Relaxed structures: Zr5Ir3

The amount of Au in Zr5Ir3 was varied, by putting it in place of one Ir atom in cells of 32 and 16 atoms. In each cell the atoms and the lattice relaxed.

Zr5Ir3 (P63/mcm), relaxed in HSE06:
{"group": "P6_3/mcm", "cell": {"a": 8.0, "c": 5.525}, "sites": [["Ir", "6g", 0, 0.4005, 0.75], ["Zr", "4d", "1/3", "2/3", 0], ["Zr", "6g", 0, 0.243, 0.25]]}

Zr5Ir3 (P63/mcm), relaxed in HISS:
{"group": "P6_3/mcm", "cell": {"a": 7.978, "c": 5.555}, "sites": [["Ir", "6g", 0, 0.4024, 0.75], ["Zr", "4d", "1/3", "2/3", 0], ["Zr", "6g", 0, 0.2429, 0.25]]}

Au substituting for Ir in Zr5Ir3 (P63/mcm), 8.33% Au, relaxed in r2SCAN:
{"group": "Amm2", "cell": {"a": 10.999, "b": 14.009, "c": 8.071}, "sites": [["Au", "2b", 0.5, 0, 0.6008], ["Ir", "2a", 0, 0, 0.6053], ["Ir", "4c", 0.2476, 0, 0.397], ["Ir", "4d", 0, 0.1989, 0.1997], ["Ir", "4e", 0.5, 0.1991, 0.1975], ["Ir", "8f", 0.2518, 0.1979, 0.8], ["Zr", "2a", 0, 0, 0.2457], ["Zr", "2b", 0.5, 0, 0.2375], ["Zr", "4c", 0.2467, 0, 0.7572], ["Zr", "4d", 0, 0.1218, 0.8788], ["Zr", "4e", 0.5, 0.1255, 0.8865], ["Zr", "8f", 0.1247, 0.1669, 0.5004], ["Zr", "8f", 0.2486, 0.1214, 0.1222], ["Zr", "8f", 0.3733, 0.1695, 0.4969]]}

Au substituting for Ir in Zr5Ir3 (P63/mcm), 8.33% Au, relaxed in PBEsol:
{"group": "Amm2", "cell": {"a": 10.855, "b": 13.911, "c": 8.026}, "sites": [["Au", "2b", 0.5, 0, 0.6003], ["Ir", "2a", 0, 0, 0.6053], ["Ir", "4c", 0.2476, 0, 0.3971], ["Ir", "4d", 0, 0.1988, 0.1998], ["Ir", "4e", 0.5, 0.1992, 0.1975], ["Ir", "8f", 0.2519, 0.1979, 0.8001], ["Zr", "2a", 0, 0, 0.2452], ["Zr", "2b", 0.5, 0, 0.2371], ["Zr", "4c", 0.2472, 0, 0.7577], ["Zr", "4d", 0, 0.1216, 0.8788], ["Zr", "4e", 0.5, 0.1255, 0.8861], ["Zr", "8f", 0.1247, 0.1669, 0.5004], ["Zr", "8f", 0.2488, 0.1213, 0.122], ["Zr", "8f", 0.3734, 0.169, 0.497]]}

Au substituting for Ir in Zr5Ir3 (P63/mcm), 8.33% Au, relaxed in HSE06:
{"group": "Amm2", "cell": {"a": 10.976, "b": 13.985, "c": 8.033}, "sites": [["Au", "2b", 0.5, 0, 0.5989], ["Ir", "2a", 0, 0, 0.6024], ["Ir", "4c", 0.2475, 0, 0.399], ["Ir", "4d", 0, 0.2004, 0.2007], ["Ir", "4e", 0.5, 0.2002, 0.1988], ["Ir", "8f", 0.2513, 0.1991, 0.7984], ["Zr", "2a", 0, 0, 0.2459], ["Zr", "2b", 0.5, 0, 0.2383], ["Zr", "4c", 0.2468, 0, 0.7562], ["Zr", "4d", 0, 0.1217, 0.8786], ["Zr", "4e", 0.5, 0.1252, 0.8877], ["Zr", "8f", 0.1248, 0.1669, 0.4999], ["Zr", "8f", 0.2484, 0.1212, 0.1226], ["Zr", "8f", 0.3733, 0.1708, 0.4972]]}

Au substituting for Ir in Zr5Ir3 (P63/mcm), 8.33% Au, relaxed in HISS:
{"group": "Amm2", "cell": {"a": 11.089, "b": 13.965, "c": 7.977}, "sites": [["Au", "2b", 0.5, 0, 0.5978], ["Ir", "2a", 0, 0, 0.5985], ["Ir", "4c", 0.2479, 0, 0.4012], ["Ir", "4d", 0, 0.2015, 0.2015], ["Ir", "4e", 0.5, 0.2016, 0.2007], ["Ir", "8f", 0.2506, 0.2004, 0.7967], ["Zr", "2a", 0, 0, 0.2456], ["Zr", "2b", 0.5, 0, 0.2404], ["Zr", "4c", 0.2467, 0, 0.755], ["Zr", "4d", 0, 0.1219, 0.8784], ["Zr", "4e", 0.5, 0.1241, 0.888], ["Zr", "8f", 0.125, 0.1665, 0.4996], ["Zr", "8f", 0.2481, 0.1208, 0.1231], ["Zr", "8f", 0.3736, 0.173, 0.4976]]}

Au substituting for Ir in Zr5Ir3 (P63/mcm), 16.7% Au, relaxed in r2SCAN:
16
Lattice="0 0 -5.4861 4.0519 -7.0426 0 -4.0519 -7.0426 0" pbc="T T T"
Zr -0.915 -12.313 -4.115
Ir 1.604 -11.28 -4.115
Zr -2.107 -7.043 -4.115
Au 0.826 -7.043 -4.115
Ir 1.604 -2.805 -4.115
Zr -0.915 -1.773 -4.115
Zr -0.023 -9.431 -2.727
Zr -0.023 -4.654 -2.727
Ir 2.423 -9.813 -1.372
Zr -3.054 -8.749 -1.372
Ir -0.843 -7.043 -1.372
Zr 2.1 -7.043 -1.372
Zr -3.054 -5.337 -1.372
Ir 2.423 -4.272 -1.372
Zr -0.023 -9.431 -0.016
Zr -0.023 -4.654 -0.016

Au substituting for Ir in Zr5Ir3 (P63/mcm), 16.7% Au, relaxed in PBEsol:
16
Lattice="0 0 -5.4249 4.0283 -6.9792 0 -4.0283 -6.9792 0" pbc="T T T"
Zr -0.913 -12.204 -4.069
Ir 1.598 -11.176 -4.069
Zr -2.101 -6.979 -4.069
Au 0.815 -6.979 -4.069
Ir 1.598 -2.782 -4.069
Zr -0.913 -1.754 -4.069
Zr -0.022 -9.339 -2.698
Zr -0.022 -4.619 -2.698
Ir 2.408 -9.727 -1.356
Zr -3.038 -8.67 -1.356
Ir -0.838 -6.979 -1.356
Zr 2.1 -6.979 -1.356
Zr -3.038 -5.288 -1.356
Ir 2.408 -4.231 -1.356
Zr -0.022 -9.339 -0.014
Zr -0.022 -4.619 -0.014

Au substituting for Ir in Zr5Ir3 (P63/mcm), 16.7% Au, relaxed in HSE06:
16
Lattice="0 0 -5.4649 4.0331 -7.0396 0 -4.0331 -7.0396 0" pbc="T T T"
Zr -0.902 -12.309 -4.099
Ir 1.604 -11.257 -4.099
Zr -2.092 -7.04 -4.099
Au 0.806 -7.04 -4.099
Ir 1.604 -2.822 -4.099
Zr -0.902 -1.77 -4.099
Zr -0.026 -9.44 -2.716
Zr -0.026 -4.639 -2.716
Ir 2.399 -9.826 -1.366
Zr -3.035 -8.741 -1.366
Ir -0.821 -7.04 -1.366
Zr 2.079 -7.04 -1.366
Zr -3.035 -5.338 -1.366
Ir 2.399 -4.253 -1.366
Zr -0.026 -9.44 -0.017
Zr -0.026 -4.639 -0.017

Au substituting for Ir in Zr5Ir3 (P63/mcm), 16.7% Au, relaxed in HISS:
16
Lattice="0 0 -5.525 3.9942 -7.0536 0 -3.9942 -7.0536 0" pbc="T T T"
Zr -0.895 -12.35 -4.144
Ir 1.602 -11.261 -4.144
Zr -2.053 -7.054 -4.144
Au 0.785 -7.054 -4.144
Ir 1.602 -2.846 -4.144
Zr -0.895 -1.757 -4.144
Zr -0.023 -9.497 -2.748
Zr -0.023 -4.61 -2.748
Ir 2.356 -9.873 -1.381
Zr -2.993 -8.746 -1.381
Ir -0.802 -7.054 -1.381
Zr 2.026 -7.054 -1.381
Zr -2.993 -5.362 -1.381
Ir 2.356 -4.235 -1.381
Zr -0.023 -9.497 -0.014
Zr -0.023 -4.61 -0.014
